Computed properties of Pb6HgZnTe8 (P2/m)

This crystal was derived from Pb6CdZnSe8 (P2/m; itself made from Pb3CdSe4 by substitution) by replacing Cd by Hg, then replacing Se by Te.

How was it computed?
We optimised the atoms and lattice with plane-wave PBE in VASP, keeping the symmetry. We then ran the hybrid HSE06@PBE (GPAW) on the result. For comparison we relaxed it with the machine-learned potential SevenNet-l3i5.

Computing times, on virtual CPUs of a shared server
Method | k-points | One run
PBE (VASP) | 3×5×2 | not given
r2SCAN (VASP) | 3×5×2 | not given
HSE06@PBE (GPAW) | 2×3×1 | 2.6 min on 6 CPUs
SevenNet-l3i5 | n/a | under 1 s on 1 CPU
One run is the wall time to compute the 16-atom cell from scratch, at fixed geometry with those k-points, plus any analysis of its bands, orbitals and charges, which differs between methods.

A machine-learned potential finds that this structure, once disturbed, distorts and gains at least 32 meV per atom. Spin-orbit coupling is left out of the properties listed below, though the crystal holds Hg, Pb and Te.

What does the calculation predict?
Band gap (eV): PBE gives 0.42, HSE06@PBE gives 0.81
Formation energy (eV/atom): PBE gives −0.319, SevenNet-l3i5 gives −0.331
Volume per atom (Å³): PBE gives 34.83, SevenNet-l3i5 gives 34.53
Bulk modulus (GPa): SevenNet-l3i5 gives 21
Harmonic-mean electron mass (m_e): PBE gives 0.137

In PBE the gap is indirect; the valence edge is mainly Te p; the conduction edge is mainly Pb p and Hg s. The tight-binding model GFN1-xTB disagrees on the bulk modulus, giving 82 GPa.

What is known of its stability?
At 0 K, SevenNet-l3i5 finds it unstable, with imaginary vibration at the zone centre (down to 67i cm⁻¹).

Where are the atoms?
The crystal is monoclinic, P2/m (No. 10), with a = 8.065 Å, b = 4.665 Å, c = 15.284 Å, β = 104.3°. Its sites are Zn 1e (1/2, 1/2, 0); Te 2m (0.269, 0, 0.3725), 2m (0.797, 0, 0.1183), 2n (0.227, 1/2, 0.6265), 2n (0.320, 1/2, 0.1176); Hg 1a (0, 0, 0); Pb 2m (0.516, 0, 0.2455), 1c (0, 0, 1/2), 2n (0.011, 1/2, 0.2422), 1h (1/2, 1/2, 1/2).